HfTaSi2 (Pmmm)

This crystal was modelled from TiTaSi2 (Pmm2; itself made from TiSi by substitution) by replacing Ti by Hf.

PBEsol: plane-wave DFT (VASP), gave the structure
MACE-MPA-0: machine-learned potential, relaxed for itself

Computing times, on virtual CPUs of a shared server
Method | k-points | One run
PBEsol (VASP) | 11×10×9 | 89 s on 1 CPU
SCAN (VASP) | 11×10×9 | 5.9 min on 1 CPU
MACE-MPA-0 | n/a | under 1 s on 1 CPU
One run is the wall time to compute the 4-atom cell from scratch, at fixed geometry with those k-points, plus any analysis of its bands, orbitals and charges, which differs between methods.

A machine-learned potential finds that this structure, once disturbed, distorts and gains at least 47 meV per atom. The density of states is a broadened average over interpolated bands, and can be 20% or more from the value at the Fermi level itself. The Fermi velocity is from interpolated bands, which at times puts it 10 to 20% too low.

The crystal is orthorhombic (Pmmm). Its primitive cell in extended XYZ format, in Å:
4
Lattice="3.6807 0 0 0 3.7825 0 0 0 4.6463" pbc="T T T"
Si 0 1.891 2.559
Si 1.84 1.891 0.236
Hf 1.84 0 2.559
Ta 0 0 0.236

Formation energy (eV/atom): PBEsol gives −0.405, MACE-MPA-0 gives −0.308
Volume per atom (Å³): PBEsol gives 16.17, MACE-MPA-0 gives 16.58
Bulk modulus (GPa): MACE-MPA-0 gives 144
Density of states at E_F (states/eV per atom): PBEsol gives 0.50
Mean Fermi velocity (10⁵ m/s): PBEsol gives 6.0

It has no band gap in PBEsol, and the states at the Fermi level are mainly Ta d and Hf d.

At 0 K, MACE-MPA-0 finds it unstable, with imaginary vibration at the zone centre (down to 92i cm⁻¹).